Relaxed structures: Hf2CS

The crystal structure of Hf2CS was changed from P63/mmc to R3m or R-3m. The composition was held, and the atoms and the lattice relaxed within each structure's symmetry.

Hf2CS (P63/mmc), relaxed in r2SCAN+SOC (our DFT code):
{"group": "P6_3/mmc", "cell": {"a": 3.376, "c": 12.014}, "sites": [["C", "2a", 0, 0, 0], ["Hf", "4f", "1/3", "2/3", 0.5996], ["S", "2c", "1/3", "2/3", 0.25]]}

Hf2CS (R3m), relaxed in LDA (VASP):
{"group": "R3m", "cell": {"a": 3.305, "c": 17.976}, "sites": [["C", "3a", 0, 0, 0.4039], ["Hf", "3a", 0, 0, 0.8015], ["Hf", "3a", 0, 0, 0.9997], ["S", "3a", 0, 0, 0.2342]]}

Hf2CS (R3m), relaxed in r2SCAN+SOC (our DFT code):
{"group": "R3m", "cell": {"a": 3.357, "c": 18.214}, "sites": [["C", "3a", 0, 0, 0.4049], ["Hf", "3a", 0, 0, 0.8006], ["Hf", "3a", 0, 0, 0.9999], ["S", "3a", 0, 0, 0.2339]]}

Hf2CS (R-3m), relaxed in LDA (VASP):
{"group": "R-3m", "cell": {"a": 3.351, "c": 17.707}, "sites": [["C", "3a", 0, 0, 0], ["Hf", "6c", 0, 0, 0.2676], ["S", "3b", 0, 0, 0.5]]}

Hf2CS (R-3m), relaxed in r2SCAN+SOC (our DFT code):
{"group": "R-3m", "cell": {"a": 3.403, "c": 17.982}, "sites": [["C", "3a", 0, 0, 0], ["Hf", "6c", 0, 0, 0.2685], ["S", "3b", 0, 0, 0.5]]}
